Relaxed structures: GaAl3N3P

In GaAl3N3P, one Al atom in 18 (site 4 of 6) was replaced by Mg or Er. All runs used one cell of 48 atoms, in which the atoms and the lattice relaxed.

GaAl3N3P (Cm), relaxed in r2SCAN:
{"group": "Cm", "cell": {"a": 5.636, "b": 3.254, "c": 22.003, "beta": 94.9}, "sites": [["Al", "2a", 0.1176, 0.5, 0.8534], ["Al", "2a", 0.1325, 0, 0.397], ["Al", "2a", 0.2467, 0, 0.7404], ["Al", "2a", 0.2618, 0.5, 0.2848], ["Al", "2a", 0.3758, 0.5, 0.6273], ["Al", "2a", 0.4885, 0.5, 0.9662], ["Ga", "2a", 0.0041, 0.5, 0.512], ["Ga", "2a", 0.3757, 0, 0.1274], ["N", "2a", 0.0339, 0.5, 0.6015], ["N", "2a", 0.1465, 0.5, 0.9403], ["N", "2a", 0.1611, 0, 0.4827], ["N", "2a", 0.2755, 0, 0.8271], ["N", "2a", 0.2905, 0.5, 0.3708], ["N", "2a", 0.4046, 0.5, 0.7139], ["P", "2a", 0.0246, 0, 0.0739], ["P", "2a", 0.4106, 0, 0.2313]]}

GaAl3N3P (Cm), relaxed in PBEsol:
{"group": "Cm", "cell": {"a": 5.593, "b": 3.229, "c": 22.205, "beta": 94.82}, "sites": [["Al", "2a", 0.0119, 0, 0.0357], ["Al", "2a", 0.1242, 0, 0.3725], ["Al", "2a", 0.2376, 0, 0.7125], ["Al", "2a", 0.2534, 0.5, 0.2601], ["Al", "2a", 0.3672, 0.5, 0.6015], ["Al", "2a", 0.3826, 0, 0.1478], ["Ga", "2a", 0.1239, 0.5, 0.872], ["Ga", "2a", 0.4957, 0, 0.487], ["N", "2a", 0.0955, 0, 0.2865], ["N", "2a", 0.2091, 0, 0.6273], ["N", "2a", 0.2247, 0.5, 0.174], ["N", "2a", 0.3387, 0.5, 0.5162], ["N", "2a", 0.3538, 0, 0.0613], ["N", "2a", 0.4661, 0, 0.3983], ["P", "2a", 0.0897, 0.5, 0.7689], ["P", "2a", 0.476, 0.5, 0.9284]]}

Mg substituting for Al (site 4 of 6) in GaAl3N3P (Cm), 1 in 18, relaxed in r2SCAN:
48
Lattice="-4.8956 -2.8265 0.0003 4.8957 -2.8265 -0.0001 1.6309 0.9416 21.9557" pbc="T T T"
Al -1.632 -2.826 0.8
Al 1.632 -2.827 0.8
Al 0 0 0.791
N 0 -3.772 1.287
N -1.629 -0.941 1.287
N 1.629 -0.941 1.287
Al 0 -3.774 3.249
Al -1.627 -0.94 3.249
Al 1.627 -0.94 3.249
N -3.253 -1.878 3.744
N 0 -1.898 3.744
N 3.252 -1.878 3.744
Al -3.275 -1.891 5.705
Al 0 -1.872 5.705
Al 3.274 -1.891 5.705
N 0 0 6.118
N -1.632 -2.827 6.244
N 1.632 -2.827 6.244
Al -1.632 -2.827 8.195
Al 1.631 -2.827 8.195
Mg 0 0 8.198
N 0 -3.623 8.771
N -1.759 -1.016 8.771
N 1.758 -1.016 8.771
Ga 0 -3.747 10.663
Ga -1.651 -0.953 10.663
Ga 1.65 -0.953 10.663
N -3.279 -1.893 11.381
N 0 -1.867 11.381
N 3.278 -1.893 11.381
Al -3.27 -1.888 13.212
Al 0 -1.878 13.212
Al 3.269 -1.888 13.212
N -1.632 -2.827 13.855
N 1.631 -2.827 13.854
N 0 0 13.868
Al -1.632 -2.827 15.704
Al 1.632 -2.827 15.704
Al 0 0 15.715
P 0 -3.766 16.897
P -1.635 -0.944 16.897
P 1.634 -0.944 16.897
Ga -0.003 -3.768 19.172
Ga -1.633 -0.943 19.171
Ga 1.631 -0.945 19.171
P -3.266 -1.886 20.335
P -0.002 -1.885 20.341
P 3.263 -1.886 20.341

Mg substituting for Al (site 4 of 6) in GaAl3N3P (Cm), 1 in 18, relaxed in PBEsol:
48
Lattice="-4.8877 -2.8219 -0.0001 4.8882 -2.8228 0 1.6294 0.9408 22.0047" pbc="T T T"
Al -1.63 -2.822 0.814
Al 1.629 -2.823 0.814
Al -0.001 0 0.804
N 0 -3.767 1.298
N -1.627 -0.939 1.298
N 1.626 -0.94 1.298
Al 0 -3.77 3.263
Al -1.624 -0.938 3.263
Al 1.623 -0.938 3.263
N -3.247 -1.875 3.756
N 0 -1.896 3.756
N 3.246 -1.875 3.756
Al -3.268 -1.887 5.72
Al 0 -1.871 5.72
Al 3.268 -1.887 5.72
N 0 0 6.13
N -1.629 -2.822 6.257
N 1.629 -2.823 6.257
Al -1.629 -2.822 8.212
Al 1.63 -2.822 8.212
Mg 0 0 8.214
N 0.001 -3.62 8.787
N -1.753 -1.012 8.787
N 1.753 -1.012 8.787
Ga 0.001 -3.741 10.682
Ga -1.647 -0.951 10.682
Ga 1.649 -0.951 10.682
N -3.273 -1.89 11.395
N 0.001 -1.864 11.395
N 3.275 -1.89 11.395
Al -3.263 -1.884 13.233
Al 0.001 -1.875 13.233
Al 3.265 -1.885 13.234
N -1.628 -2.822 13.869
N 1.63 -2.822 13.87
N 0.001 0.001 13.883
Al -1.629 -2.824 15.725
Al 1.628 -2.822 15.725
Al 0.003 0.002 15.736
P -0.001 -3.76 16.944
P -1.633 -0.943 16.937
P 1.632 -0.943 16.944
Ga 0 -3.761 19.216
Ga -1.628 -0.94 19.212
Ga 1.631 -0.943 19.216
P -3.257 -1.881 20.397
P 0.001 -1.88 20.403
P 3.26 -1.882 20.403
